Relaxed structures: Ru2Ir9Co

Biaxial strain was applied to Ru2Ir9Co in the (001) plane. Positive strain is tensile. The atoms and the rest of the lattice relaxed, so that the only stress is the imposed one.

Ru2Ir9Co (P4/mmm), -2.4% biaxial strain in the (001) plane, spin-polarized, relaxed in PBEsol (VASP):
{"group": "P4/mmm", "cell": {"a": 3.704, "c": 11.601}, "sites": [["Co", "1a", 0, 0, 0], ["Ir", "1c", 0.5, 0.5, 0], ["Ir", "2e", 0, 0.5, 0.5], ["Ir", "2h", 0.5, 0.5, 0.3337], ["Ir", "4i", 0, 0.5, 0.1645], ["Ru", "2g", 0, 0, 0.3284]]}

Ru2Ir9Co (P4/mmm), -1.2% biaxial strain in the (001) plane, spin-polarized, relaxed in PBEsol (VASP):
{"group": "P4/mmm", "cell": {"a": 3.749, "c": 11.488}, "sites": [["Co", "1a", 0, 0, 0], ["Ir", "1c", 0.5, 0.5, 0], ["Ir", "2e", 0, 0.5, 0.5], ["Ir", "2h", 0.5, 0.5, 0.3334], ["Ir", "4i", 0, 0.5, 0.1646], ["Ru", "2g", 0, 0, 0.3286]]}

Ru2Ir9Co (P4/mmm), +1.2% biaxial strain in the (001) plane, spin-polarized, relaxed in PBEsol (VASP):
{"group": "P4/mmm", "cell": {"a": 3.84, "c": 11.268}, "sites": [["Co", "1a", 0, 0, 0], ["Ir", "1c", 0.5, 0.5, 0], ["Ir", "2e", 0, 0.5, 0.5], ["Ir", "2h", 0.5, 0.5, 0.333], ["Ir", "4i", 0, 0.5, 0.1645], ["Ru", "2g", 0, 0, 0.3287]]}

Ru2Ir9Co (P4/mmm), +2.4% biaxial strain in the (001) plane, spin-polarized, relaxed in PBEsol (VASP):
{"group": "P4/mmm", "cell": {"a": 3.886, "c": 11.164}, "sites": [["Co", "1a", 0, 0, 0], ["Ir", "1c", 0.5, 0.5, 0], ["Ir", "2e", 0, 0.5, 0.5], ["Ir", "2h", 0.5, 0.5, 0.3328], ["Ir", "4i", 0, 0.5, 0.1644], ["Ru", "2g", 0, 0, 0.3288]]}

Ru2Ir9Co (P4/mmm), +2.4% biaxial strain in the (001) plane, other dimensions held, spin-polarized, relaxed in PBEsol (VASP):
{"group": "P4/mmm", "cell": {"a": 3.886, "c": 11.377}, "sites": [["Co", "1a", 0, 0, 0], ["Ir", "1c", 0.5, 0.5, 0], ["Ir", "2e", 0, 0.5, 0.5], ["Ir", "2h", 0.5, 0.5, 0.3332], ["Ir", "4i", 0, 0.5, 0.165], ["Ru", "2g", 0, 0, 0.3287]]}
